Relaxed structures: Ba3Sc2Cr2As2O5

In Ba3Sc2Cr2As2O5, every Ba atom was replaced by Ca, Sr or Pb. Each began in the structure of Ba3Sc2Cr2As2O5, and the atoms and the lattice relaxed within its symmetry.

Ba3Sc2Cr2As2O5 (I4/mmm), spin-polarized, relaxed in PBEsol (VASP):
{"group": "I4/mmm", "cell": {"a": 4.112, "c": 28.481}, "sites": [["As", "4e", 0, 0, 0.2988], ["Ba", "2a", 0, 0, 0], ["Ba", "4e", 0, 0, 0.1386], ["Cr", "4d", 0, 0.5, 0.25], ["O", "2b", 0, 0, 0.5], ["O", "8g", 0, 0.5, 0.0794], ["Sc", "4e", 0, 0, 0.4305]]}

Sr3Sc2Cr2As2O5 (I4/mmm), held on the lattice of Ba3Sc2Cr2As2O5, spin-polarized, relaxed in PBEsol (VASP):
{"group": "I4/mmm", "cell": {"a": 4.112, "c": 28.481}, "sites": [["As", "4e", 0, 0, 0.3014], ["Cr", "4d", 0, 0.5, 0.25], ["O", "2b", 0, 0, 0.5], ["O", "8g", 0, 0.5, 0.0809], ["Sc", "4e", 0, 0, 0.4296], ["Sr", "2a", 0, 0, 0], ["Sr", "4e", 0, 0, 0.1353]]}
